Relaxed structures: KClF6

In KClF6, one Cl atom in 4 was replaced by S, Se or Br. All runs used one cell of 32 atoms, in which the atoms and the lattice relaxed.

KClF6 (R-3), relaxed in vdW-DF3-opt2 (Quantum ESPRESSO):
{"group": "R-3", "cell": {"a": 7.37, "c": 7.086}, "sites": [["Cl", "3b", 0, 0, 0.5], ["F", "18f", 0.0652, 0.2233, 0.6512], ["K", "3a", 0, 0, 0]]}

S substituting for Cl in KClF6 (R-3), 1 in 4, relaxed in r2SCAN (VASP) (doubtful: the cell's symmetry or starting geometry may have kept it from a lower structure):
{"group": "R-3", "cell": {"a": 7.285, "c": 28.796}, "sites": [["Cl", "3a", 0, 0, 0], ["Cl", "6c", 0, 0, 0.2458], ["F", "18f", 0.0474, 0.1952, 0.5318], ["F", "18f", 0.0624, 0.2228, 0.0369], ["F", "18f", 0.0719, 0.2297, 0.2849], ["F", "18f", 0.0754, 0.2312, 0.7942], ["K", "6c", 0, 0, 0.1233], ["K", "6c", 0, 0, 0.3652], ["S", "3b", 0, 0, 0.5]]}

S substituting for Cl in KClF6 (R-3), 1 in 4, relaxed in PBEsol (GPAW) (doubtful: the cell's symmetry or starting geometry may have kept it from a lower structure):
{"group": "R-3", "cell": {"a": 7.414, "c": 29.068}, "sites": [["Cl", "3a", 0, 0, 0], ["Cl", "6c", 0, 0, 0.2447], ["F", "18f", 0.0521, 0.194, 0.5316], ["F", "18f", 0.0724, 0.2217, 0.0365], ["F", "18f", 0.0815, 0.228, 0.2835], ["F", "18f", 0.0839, 0.2284, 0.7948], ["K", "6c", 0, 0, 0.1234], ["K", "6c", 0, 0, 0.3623], ["S", "3b", 0, 0, 0.5]]}

Se substituting for Cl in KClF6 (R-3), 1 in 4, spin-polarized, relaxed in r2SCAN (VASP):
{"group": "R-3", "cell": {"a": 7.355, "c": 28.442}, "sites": [["Cl", "3b", 0, 0, 0.5], ["Cl", "6c", 0, 0, 0.2504], ["F", "18f", 0.0626, 0.842, 0.2877], ["F", "18f", 0.0628, 0.8414, 0.5372], ["F", "18f", 0.0634, 0.8417, 0.7869], ["F", "18f", 0.0685, 0.8423, 0.038], ["K", "6c", 0, 0, 0.1261], ["K", "6c", 0, 0, 0.3757], ["Se", "3a", 0, 0, 0]]}

Se substituting for Cl in KClF6 (R-3), 1 in 4, spin-polarized, relaxed in PBEsol (GPAW):
{"group": "R-3", "cell": {"a": 7.503, "c": 28.609}, "sites": [["Cl", "3a", 0, 0, 0], ["Cl", "6c", 0, 0, 0.2496], ["F", "18f", 0.0737, 0.2195, 0.037], ["F", "18f", 0.0739, 0.219, 0.7875], ["F", "18f", 0.0743, 0.2199, 0.2866], ["F", "18f", 0.0798, 0.225, 0.538], ["K", "6c", 0, 0, 0.1243], ["K", "6c", 0, 0, 0.3737], ["Se", "3b", 0, 0, 0.5]]}

Br substituting for Cl in KClF6 (R-3), 1 in 4, relaxed in r2SCAN (VASP):
{"group": "R-3", "cell": {"a": 7.373, "c": 28.498}, "sites": [["Br", "3a", 0, 0, 0], ["Cl", "3b", 0, 0, 0.5], ["Cl", "6c", 0, 0, 0.2506], ["F", "18f", 0.0614, 0.8416, 0.2878], ["F", "18f", 0.0627, 0.8417, 0.7867], ["F", "18f", 0.0627, 0.8418, 0.5371], ["F", "18f", 0.0702, 0.8394, 0.0393], ["K", "6c", 0, 0, 0.1266], ["K", "6c", 0, 0, 0.3759]]}

Br substituting for Cl in KClF6 (R-3), 1 in 4, relaxed in PBEsol (GPAW):
{"group": "R-3", "cell": {"a": 7.523, "c": 28.663}, "sites": [["Br", "3a", 0, 0, 0], ["Cl", "3b", 0, 0, 0.5], ["Cl", "6c", 0, 0, 0.2505], ["F", "18f", 0.0734, 0.855, 0.2875], ["F", "18f", 0.0743, 0.8551, 0.5369], ["F", "18f", 0.0744, 0.855, 0.7865], ["F", "18f", 0.0822, 0.8522, 0.0393], ["K", "6c", 0, 0, 0.1268], ["K", "6c", 0, 0, 0.376]]}

Br substituting for Cl in KClF6 (R-3), 1 in 4, relaxed in vdW-DF3-opt2 (Quantum ESPRESSO):
{"group": "R-3", "cell": {"a": 7.396, "c": 28.529}, "sites": [["Br", "3a", 0, 0, 0], ["Cl", "3b", 0, 0, 0.5], ["Cl", "6c", 0, 0, 0.2506], ["F", "18f", 0.0626, 0.8412, 0.2882], ["F", "18f", 0.0637, 0.8413, 0.5375], ["F", "18f", 0.0639, 0.8414, 0.787], ["F", "18f", 0.071, 0.8383, 0.0398], ["K", "6c", 0, 0, 0.1266], ["K", "6c", 0, 0, 0.3759]]}
